Relaxed structures: ZrPtSe4

A uniaxial stress strained ZrPtSe4 along [100]. Positive strain is tensile. Indices refer to the conventional cell of the ordered crystal (P2/m). On the hexagonal axes of the simpler crystal in which Pt and Zr aren't told apart, [100] is of the type <0001>. The atoms and the rest of the lattice relaxed, so that the only stress is the imposed one.

ZrPtSe4 (P2/m), -1.5% uniaxial strain along [100], relaxed in PBE+D3(BJ) (VASP):
{"group": "P2/m", "cell": {"a": 5.801, "b": 3.764, "c": 6.055, "beta": 92.98}, "sites": [["Pt", "1a", 0, 0, 0], ["Se", "2m", 0.2813, 0, 0.681], ["Se", "2n", 0.2599, 0.5, 0.15], ["Zr", "1f", 0, 0.5, 0.5]]}

ZrPtSe4 (P2/m), +1.5% uniaxial strain along [100], relaxed in PBE+D3(BJ) (VASP):
{"group": "P2/m", "cell": {"a": 5.978, "b": 3.748, "c": 6.014, "beta": 93.14}, "sites": [["Pt", "1a", 0, 0, 0], ["Se", "2m", 0.2753, 0, 0.6818], ["Se", "2n", 0.2557, 0.5, 0.1501], ["Zr", "1f", 0, 0.5, 0.5]]}

ZrPtSe4 (P2/m), +3% uniaxial strain along [100], relaxed in PBE+D3(BJ) (VASP):
{"group": "P2/m", "cell": {"a": 6.001, "b": 3.741, "c": 6.065, "beta": 93.18}, "sites": [["Pt", "1a", 0, 0, 0], ["Se", "2m", 0.3179, 0, 0.7279], ["Se", "2n", 0.1501, 0.5, 0.2533], ["Zr", "1e", 0.5, 0.5, 0]]}

ZrPtSe4 (P2/m), +3% uniaxial strain along [100], other dimensions held, relaxed in PBE+D3(BJ) (VASP):
{"group": "P2/m", "cell": {"a": 6.032, "b": 3.756, "c": 6.066, "beta": 93.16}, "sites": [["Pt", "1a", 0, 0, 0], ["Se", "2m", 0.3173, 0, 0.7294], ["Se", "2n", 0.15, 0.5, 0.2519], ["Zr", "1e", 0.5, 0.5, 0]]}
